Trigonal Cd2BiAsS6 from first principles

This crystal was built from Cd2SbPTe6 (Cm; itself made from ZnPS3 by substitution) by replacing Sb by Bi, then replacing P by As, then replacing Te by S, then rearranging the Cd and Bi atoms into a pattern of space group P-31c.

Structure relaxed by PBE in the program GPAW. Also run on that structure: the hybrid HSE06@PBE (GPAW). Relaxed separately: the machine-learned potential PET-MAD-S 1.6.

Computing times, on virtual CPUs of a shared server
Method | k-points | One run
PBE (GPAW) | 6×6×3 | 4 min on 8 CPUs
HSE06@PBE (GPAW) | 3×3×2 | 4.2 min on 8 CPUs
PET-MAD-S 1.6 | n/a | under 1 s on 1 CPU
One run is the wall time to compute the 20-atom cell from scratch, at fixed geometry with those k-points, plus any analysis of its bands, orbitals and charges, which differs between methods.

The HSE06@PBE k-mesh misses a band edge, which was reached by a step of 0.08 eV along the PBE bands. Spin-orbit coupling is left out of the properties listed below, though the crystal holds Bi. The formation energy's elemental references include the S8 molecule.

Method | Band gap (eV) | Formation energy (eV/atom) | Volume per atom (Å³) | Bulk modulus (GPa)
PBE | 0.23 | −0.213 | 25.73 | n/a
HSE06@PBE | 0.84 | n/a | n/a | n/a
PET-MAD-S 1.6 | n/a | −0.336 | 25.16 | 45

At 0 K, PET-MAD-S 1.6 finds no imaginary vibration in a supercell of 80 atoms.

data_Cd2BiAsS6
_symmetry_space_group_name_H-M 'P-31c'
_symmetry_Int_Tables_number 163
_cell_length_a 6.63
_cell_length_b 6.63
_cell_length_c 13.516
_cell_angle_alpha 90
_cell_angle_beta 90
_cell_angle_gamma 120
loop_
_atom_site_label
_atom_site_fract_x
_atom_site_fract_y
_atom_site_fract_z
As1 0 0 0.25
Cd1 0.3333 0.6667 0.25
Bi1 0.6667 0.3333 0.25
Cd2 0 0 0
S1 0.0112 0.2964 0.3582

Cd has 6 S at 2.72 to 2.74 Å; Bi has 6 S at 2.82 Å; As has 6 S at 2.42 Å.